Relaxed structures: Au

Films of Au with (111) faces were cut to different thicknesses. Each has the bulk's composition, and bare surfaces. The in-plane lattice was held at the bulk's, and all atoms relaxed.

The (111) surface of Au (Fm-3m), 7.1 Å film, relaxed in PBEsol (GPAW):
3
Lattice="2.9023 0 0 -1.4511 2.5134 0 0 0 17.711" pbc="T T F"
Au 0 1.676 6.488
Au 1.451 0.838 8.856
Au 0 0 11.223

The (111) surface of Au (Fm-3m), 7.1 Å film, relaxed in WC (Quantum ESPRESSO):
3
Lattice="2.8927 0 0 -1.4464 2.5052 0 0 0 17.711" pbc="T T F"
Au 0 1.67 6.493
Au 1.446 0.835 8.856
Au 0 0 11.218

The (111) surface of Au (Fm-3m), 11.8 Å film, relaxed in PBEsol (GPAW):
5
Lattice="2.9023 0 0 -1.4511 2.5134 0 0 0 22.422" pbc="T T F"
Au 0 1.676 6.448
Au 1.451 0.838 8.843
Au 0 0 11.211
Au 0 1.676 13.579
Au 1.451 0.838 15.974

The (111) surface of Au (Fm-3m), 11.8 Å film, relaxed in WC (Quantum ESPRESSO):
5
Lattice="2.8927 0 0 -1.4464 2.5052 0 0 0 22.422" pbc="T T F"
Au 0 1.67 6.469
Au 1.446 0.835 8.855
Au 0 0 11.211
Au 0 1.67 13.567
Au 1.446 0.835 15.953

The (111) surface of Au (Fm-3m), 16.5 Å film, relaxed in PBEsol (GPAW):
7
Lattice="2.9023 0 0 -1.4511 2.5134 0 0 0 27.133" pbc="T T F"
Au 0 1.676 6.445
Au 1.451 0.838 8.829
Au 0 0 11.195
Au 0 1.676 13.567
Au 1.451 0.838 15.938
Au 0 0 18.304
Au 0 1.676 20.688

The (111) surface of Au (Fm-3m), 16.5 Å film, relaxed in WC (Quantum ESPRESSO):
7
Lattice="2.8927 0 0 -1.4464 2.5052 0 0 0 27.133" pbc="T T F"
Au 0 1.67 6.476
Au 1.446 0.835 8.85
Au 0 0 11.205
Au 0 1.67 13.567
Au 1.446 0.835 15.928
Au 0 0 18.283
Au 0 1.67 20.657

The (111) surface of Au (Fm-3m), 21.2 Å film, relaxed in PBEsol (GPAW):
9
Lattice="2.9023 0 0 -1.4511 2.5134 0 0 0 31.844" pbc="T T F"
Au 0 1.676 6.419
Au 1.451 0.838 8.805
Au 0 0 11.169
Au 0 1.676 13.547
Au 1.451 0.838 15.922
Au 0 0 18.297
Au 0 1.676 20.675
Au 1.451 0.838 23.039
Au 0 0 25.425

The (111) surface of Au (Fm-3m), 21.2 Å film, relaxed in WC (Quantum ESPRESSO):
9
Lattice="2.8927 0 0 -1.4464 2.5052 0 0 0 31.844" pbc="T T F"
Au 0 1.67 6.457
Au 1.446 0.835 8.835
Au 0 0 11.19
Au 0 1.67 13.556
Au 1.446 0.835 15.922
Au 0 0 18.288
Au 0 1.67 20.654
Au 1.446 0.835 23.009
Au 0 0 25.387
